Relaxed structures from a DFT study of interstitial Li in AlAs (F-43m)

They can include metastable forms and reference structures, such as a clean host or a free molecule. Learned potentials proposed many of the starting structures, and made any amorphous part.

A periodic cell (Al27As27Li, charge +1), relaxed in r2SCAN:
55
Lattice="-8.5181 0 8.5181 0 8.5181 8.5181 -8.5181 8.5181 0" pbc="T T T"
Al -0.016 0.006 0.022
Al -2.798 2.79 0.021
Al -5.657 5.665 0.058
Al -5.661 2.829 2.836
Al -0.016 2.792 2.805
Al -8.496 5.664 2.839
Al -2.831 5.658 2.838
Al -11.322 8.521 2.809
Al -5.666 8.496 2.84
As -4.245 4.241 4.252
As -7.079 7.077 4.254
As -9.926 9.916 4.264
Al -5.671 0.052 5.674
Al -8.502 2.83 5.673
Al -11.284 5.669 5.675
Al -5.663 5.657 5.669
Al -0.054 5.67 5.664
Al -8.491 8.497 5.667
Al -2.837 8.499 5.67
Al -11.348 11.346 5.669
Al -5.661 11.3 5.661
As -7.084 4.243 7.086
As -9.912 7.099 7.101
As -4.249 7.08 7.083
As -12.753 9.934 7.102
As -7.088 9.924 7.089
As -9.934 12.755 7.096
Al -8.499 5.659 8.499
Al -2.836 5.666 8.501
Al -11.338 8.511 8.514
Al -5.664 8.5 8.493
Al -14.189 11.348 8.505
Al -8.502 11.346 8.506
As -9.923 4.255 9.929
As -12.748 7.097 9.942
As -7.103 7.104 9.909
As -15.592 9.917 9.93
As -9.925 9.937 9.924
As -4.259 9.916 9.931
As -12.763 12.76 9.919
As -7.091 12.753 9.939
As -9.927 15.583 9.933
Al -5.679 5.675 11.281
Al -8.514 8.515 11.339
Al -11.344 11.35 11.343
As -15.627 12.75 12.744
As -9.938 7.101 12.751
As -12.754 9.921 12.756
As -7.099 9.935 12.755
As -9.918 12.757 12.762
As -12.759 15.613 12.759
Li -14.193 14.184 14.207
As -9.924 9.917 15.595
As -12.739 12.744 15.629
As -15.619 15.612 15.626

A periodic cell (Al64As64Li, charge +1), relaxed in r2SCAN:
129
Lattice="-11.3574 0 11.3574 0 11.3574 11.3574 -11.3574 11.3574 0" pbc="T T T"
Al -0.03 0.029 0.03
Al -2.841 2.839 0.007
Al -5.649 5.649 0.031
Al -8.516 8.52 0.071
Al -2.84 0.005 2.84
Al -5.674 2.839 2.839
Al -0.007 2.839 2.84
Al -8.514 5.677 2.849
Al -2.84 5.671 2.839
Al -11.359 8.522 2.849
Al -5.675 8.515 2.85
Al -8.521 11.361 2.85
As -4.261 4.26 4.261
As -7.098 7.1 4.261
As -9.937 9.94 4.262
As -12.777 12.776 4.261
Al -0.032 5.651 5.649
Al -5.652 0.029 5.651
Al -2.84 2.839 5.673
Al -8.516 2.851 5.675
Al -11.357 5.682 5.681
Al -5.68 5.679 5.679
Al -14.189 8.522 5.677
Al -8.518 8.519 5.682
Al -2.851 8.516 5.674
Al -11.357 11.357 5.68
Al -5.681 11.358 5.68
Al -8.521 14.189 5.676
As -7.099 4.263 7.098
As -9.938 7.101 7.099
As -4.262 7.1 7.097
As -12.776 9.94 7.098
As -7.099 9.94 7.098
As -15.616 12.782 7.103
As -9.938 12.778 7.098
As -12.781 15.616 7.102
Al -8.52 0.074 8.518
Al -11.363 2.851 8.522
Al -5.677 2.85 8.516
Al -14.188 5.678 8.522
Al -8.519 5.682 8.518
Al -2.85 5.677 8.514
Al -16.968 8.52 8.52
Al -11.355 8.519 8.518
Al -5.682 8.519 8.517
Al -0.072 8.521 8.514
Al -14.188 11.362 8.515
Al -8.518 11.357 8.517
Al -2.851 11.362 8.52
Al -11.36 14.189 8.514
Al -5.677 14.189 8.52
Al -8.518 16.97 8.517
As -9.94 4.263 9.938
As -12.776 7.101 9.938
As -7.1 7.101 9.936
As -9.938 9.941 9.936
As -4.263 9.941 9.936
As -15.603 9.951 9.95
As -18.447 12.793 9.949
As -12.777 12.78 9.937
As -7.099 12.779 9.936
As -15.618 15.621 9.938
As -9.949 15.608 9.947
As -12.79 18.449 9.946
Al -8.523 2.85 11.361
Al -11.358 5.68 11.357
Al -5.682 5.683 11.356
Al -14.187 8.516 11.361
Al -8.52 8.52 11.353
Al -2.85 8.523 11.358
Al -17.03 11.366 11.364
Al -11.356 11.358 11.354
Al -5.681 11.358 11.355
Al -14.197 14.2 11.354
Al -8.516 14.189 11.359
Al -11.364 17.033 11.362
As -12.777 4.261 12.775
As -15.613 7.105 12.781
As -9.94 7.102 12.774
As -12.778 9.944 12.775
As -7.101 9.94 12.774
As -18.444 9.951 12.792
As -21.292 12.781 12.781
As -15.614 12.785 12.779
As -9.94 12.78 12.775
As -4.262 12.776 12.776
As -18.458 15.621 12.776
As -12.782 15.619 12.78
As -7.104 15.615 12.78
As -9.947 18.448 12.79
As -15.619 18.46 12.775
As -12.78 21.292 12.78
Al -8.524 5.678 14.187
Al -11.363 8.517 14.185
Al -5.679 8.523 14.187
Al -14.198 11.359 14.196
Al -8.517 11.363 14.185
Al -17.039 14.2 14.196
Al -11.356 14.201 14.195
Al -14.198 17.043 14.196
As -12.782 7.106 15.612
As -15.618 9.943 15.616
As -9.952 9.953 15.6
As -18.455 12.78 15.617
As -12.781 12.785 15.611
As -7.105 12.782 15.613
As -21.293 15.616 15.614
As -15.614 15.618 15.612
As -9.94 15.62 15.617
As -18.45 18.45 15.603
As -12.777 18.459 15.617
As -15.616 21.293 15.614
Al -8.523 8.521 16.966
Al -11.365 11.366 17.028
Al -14.198 14.2 17.037
Al -17.032 17.034 17.029
As -12.794 9.953 18.442
As -9.951 12.794 18.444
As -18.446 15.608 18.444
As -21.311 18.444 18.44
As -15.605 18.448 18.447
As -18.446 21.31 18.444
As -15.618 12.781 18.454
As -12.778 15.62 18.455
Li -19.881 19.881 19.886
As -12.782 12.781 21.291
As -15.615 15.615 21.291
As -18.441 18.442 21.31
As -21.31 21.31 21.309

A periodic cell (Al27As27Li, charge +1), relaxed in r2SCAN:
55
Lattice="-8.5181 0 8.5181 0 8.5181 8.5181 -8.5181 8.5181 0" pbc="T T T"
Al -2.827 5.617 2.813
Al -5.673 8.464 2.82
Al -8.513 11.311 2.81
As -4.256 4.185 4.24
As -7.09 7.047 4.239
As -9.95 9.887 4.238
Li -4.286 1.352 4.277
Al -8.516 14.139 5.633
Al -5.682 5.62 5.666
Al -8.513 8.456 5.663
Al -2.838 8.465 5.653
Al -5.673 11.301 5.653
Al -11.271 11.381 5.736
As -7.095 4.204 7.078
As -9.929 7.044 7.078
As -4.254 7.048 7.072
As -12.771 9.881 7.057
As -7.093 9.888 7.074
As -9.895 12.763 7.122
Al -8.514 5.62 8.494
Al -11.345 8.451 8.497
Al -5.681 8.456 8.494
Al -14.199 11.305 8.495
Al -8.514 11.274 8.5
Al -2.828 11.311 8.491
Al -11.381 14.145 8.501
Al -5.648 14.141 8.499
Al -8.516 17.004 8.498
As -9.932 4.206 9.912
As -12.772 7.045 9.923
As -7.096 7.043 9.909
As -15.609 9.884 9.92
As -9.934 9.88 9.919
As -4.255 9.887 9.928
As -12.773 12.719 9.919
As -7.138 12.767 9.877
As -9.905 15.535 9.886
Al -8.51 8.451 11.33
Al -11.353 11.298 11.336
Al -5.751 11.381 11.252
Al -14.199 14.144 11.325
Al -11.285 16.918 11.264
Al -8.517 14.147 11.362
As -9.937 7.046 12.757
As -12.773 9.886 12.754
As -7.072 9.883 12.755
As -15.609 12.724 12.754
As -9.934 12.72 12.753
As -12.776 15.583 12.76
Al -8.511 11.306 14.181
Al -11.342 14.142 14.181
Al -14.273 16.897 14.257
As -9.936 9.884 15.59
As -12.774 12.724 15.589
As -15.651 15.522 15.634

A periodic cell (Al27As27Li, charge +1), relaxed in HSE06:
55
Lattice="-8.5181 0 8.5181 0 8.5181 8.5181 -8.5181 8.5181 0" pbc="T T T"
Al -0.016 0.006 0.022
Al -2.798 2.79 0.021
Al -5.657 5.665 0.058
Al -5.661 2.829 2.836
Al -0.016 2.792 2.805
Al -8.496 5.664 2.839
Al -2.831 5.658 2.838
Al -11.322 8.521 2.809
Al -5.666 8.496 2.84
As -4.245 4.241 4.252
As -7.079 7.077 4.254
As -9.926 9.916 4.264
Al -5.671 0.052 5.674
Al -8.502 2.83 5.673
Al -11.284 5.669 5.675
Al -5.663 5.657 5.669
Al -0.054 5.67 5.664
Al -8.491 8.497 5.667
Al -2.837 8.499 5.67
Al -11.348 11.346 5.669
Al -5.661 11.3 5.661
As -7.084 4.243 7.086
As -9.912 7.099 7.101
As -4.249 7.08 7.083
As -12.753 9.934 7.102
As -7.088 9.924 7.089
As -9.934 12.755 7.096
Al -8.499 5.659 8.499
Al -2.836 5.666 8.501
Al -11.338 8.511 8.514
Al -5.664 8.5 8.493
Al -14.189 11.348 8.505
Al -8.502 11.346 8.506
As -9.923 4.255 9.929
As -12.748 7.097 9.942
As -7.103 7.104 9.909
As -15.592 9.917 9.93
As -9.925 9.937 9.924
As -4.259 9.916 9.931
As -12.763 12.76 9.919
As -7.091 12.753 9.939
As -9.927 15.583 9.933
Al -5.679 5.675 11.281
Al -8.514 8.515 11.339
Al -11.344 11.35 11.343
As -15.627 12.75 12.744
As -9.938 7.101 12.751
As -12.754 9.921 12.756
As -7.099 9.935 12.755
As -9.918 12.757 12.762
As -12.759 15.613 12.759
Li -14.193 14.184 14.207
As -9.924 9.917 15.595
As -12.739 12.744 15.629
As -15.619 15.612 15.626

A periodic cell (Al27As27Li, net moment 1 μB), relaxed in HSE06:
55
Lattice="-8.5181 0 8.5181 0 8.5181 8.5181 -8.5181 8.5181 0" pbc="T T T"
Al -0.027 0.004 0.024
Al -2.789 2.786 0.029
Al -5.663 5.667 0.051
Al -0.025 2.787 2.796
Al -2.828 5.657 2.838
Al -11.307 8.519 2.804
Al -5.668 8.497 2.837
As -7.083 7.079 4.248
As -4.246 4.242 4.255
As -9.926 9.925 4.263
Al -5.67 0.039 5.67
Al -11.285 5.665 5.674
Al -5.664 5.658 5.669
Al -0.053 5.669 5.664
Al -8.501 8.495 5.663
Al -2.829 8.498 5.674
Al -11.343 11.343 5.673
Al -5.665 11.294 5.667
As -7.083 4.244 7.083
As -9.913 7.1 7.097
As -4.245 7.08 7.089
As -12.755 9.932 7.103
As -7.092 9.92 7.091
As -9.93 12.761 7.097
Al -8.503 5.659 8.498
Al -11.335 8.505 8.515
Al -5.661 8.499 8.5
Al -14.186 11.345 8.507
Al -8.508 11.342 8.508
Al -11.343 14.179 8.508
As -9.923 4.266 9.928
As -12.751 7.097 9.944
As -7.098 7.101 9.909
As -15.593 9.921 9.925
As -9.925 9.937 9.925
As -4.258 9.919 9.936
As -12.76 12.76 9.924
As -7.091 12.758 9.933
As -9.925 15.591 9.931
Al -5.674 5.669 11.289
Al -8.515 8.508 11.337
Al -11.339 11.345 11.344
Al -5.665 11.344 11.351
Al -8.505 14.177 11.351
As -15.629 12.749 12.742
As -9.938 7.103 12.754
As -12.755 9.921 12.761
As -7.099 9.934 12.754
As -9.921 12.761 12.761
As -12.753 15.622 12.756
Al -8.508 11.346 14.186
Li -14.192 14.192 14.199
As -9.923 9.927 15.595
As -12.741 12.744 15.636
As -15.622 15.624 15.623

A periodic cell (Al27As27Li, charge +1), relaxed in DD-RSH-CAM:
55
Lattice="-8.5181 0 8.5181 0 8.5181 8.5181 -8.5181 8.5181 0" pbc="T T T"
Al -2.801 2.794 0.017
Al -8.529 8.521 0.017
Al -5.661 5.663 0.052
Al -5.662 2.826 2.835
Al -0.012 2.795 2.807
Al -8.498 5.664 2.837
Al -2.831 5.658 2.836
Al -11.323 8.521 2.81
Al -5.666 8.496 2.838
As -4.246 4.245 4.251
As -7.082 7.082 4.252
As -9.924 9.92 4.26
Al -5.668 0.052 5.67
Al -8.504 2.829 5.673
Al -11.286 5.664 5.672
Al -5.665 5.659 5.67
Al -0.049 5.666 5.665
Al -8.496 8.496 5.667
Al -2.835 8.498 5.67
Al -11.348 11.344 5.668
Al -5.665 11.292 5.668
As -7.085 4.246 7.088
As -9.916 7.096 7.098
As -4.248 7.084 7.085
As -12.756 9.935 7.101
As -7.092 9.921 7.094
As -9.934 12.759 7.095
Al -8.501 5.659 8.502
Al -11.339 8.508 8.513
Al -5.664 8.498 8.499
Al -14.189 11.347 8.506
Al -8.504 11.345 8.508
Al -11.351 14.183 8.503
As -9.924 4.254 9.928
As -12.752 7.095 9.938
As -7.098 7.098 9.915
As -15.595 9.92 9.93
As -9.925 9.935 9.925
As -4.255 9.92 9.928
As -12.76 12.76 9.919
As -7.09 12.757 9.938
As -9.926 15.592 9.931
Al -5.672 5.667 11.286
Al -8.511 8.51 11.341
Al -11.345 11.345 11.345
As -9.935 7.098 12.755
As -12.757 9.922 12.76
As -7.099 9.936 12.757
As -15.621 12.752 12.75
As -9.918 12.758 12.761
As -12.758 15.614 12.759
Li -14.19 14.189 14.201
As -9.925 9.92 15.599
As -12.745 12.748 15.625
As -15.614 15.615 15.618

A periodic cell (Al27As27Li, net moment 1 μB), relaxed in DD-RSH-CAM:
55
Lattice="-8.5181 0 8.5181 0 8.5181 8.5181 -8.5181 8.5181 0" pbc="T T T"
Al -0.027 0.004 0.024
Al -2.789 2.786 0.029
Al -5.663 5.667 0.051
Al -0.025 2.787 2.796
Al -2.828 5.657 2.838
Al -11.307 8.519 2.804
Al -5.668 8.497 2.837
As -7.083 7.079 4.248
As -4.246 4.242 4.255
As -9.926 9.925 4.263
Al -5.67 0.039 5.67
Al -11.285 5.665 5.674
Al -5.664 5.658 5.669
Al -0.053 5.669 5.664
Al -8.501 8.495 5.663
Al -2.829 8.498 5.674
Al -11.343 11.343 5.673
Al -5.665 11.294 5.667
As -7.083 4.244 7.083
As -9.913 7.1 7.097
As -4.245 7.08 7.089
As -12.755 9.932 7.103
As -7.092 9.92 7.091
As -9.93 12.761 7.097
Al -8.503 5.659 8.498
Al -11.335 8.505 8.515
Al -5.661 8.499 8.5
Al -14.186 11.345 8.507
Al -8.508 11.342 8.508
Al -11.343 14.179 8.508
As -9.923 4.266 9.928
As -12.751 7.097 9.944
As -7.098 7.101 9.909
As -15.593 9.921 9.925
As -9.925 9.937 9.925
As -4.258 9.919 9.936
As -12.76 12.76 9.924
As -7.091 12.758 9.933
As -9.925 15.591 9.931
Al -5.674 5.669 11.289
Al -8.515 8.508 11.337
Al -11.339 11.345 11.344
Al -5.665 11.344 11.351
Al -8.505 14.177 11.351
As -15.629 12.749 12.742
As -9.938 7.103 12.754
As -12.755 9.921 12.761
As -7.099 9.934 12.754
As -9.921 12.761 12.761
As -12.753 15.622 12.756
Al -8.508 11.346 14.186
Li -14.192 14.192 14.199
As -9.923 9.927 15.595
As -12.741 12.744 15.636
As -15.622 15.624 15.623
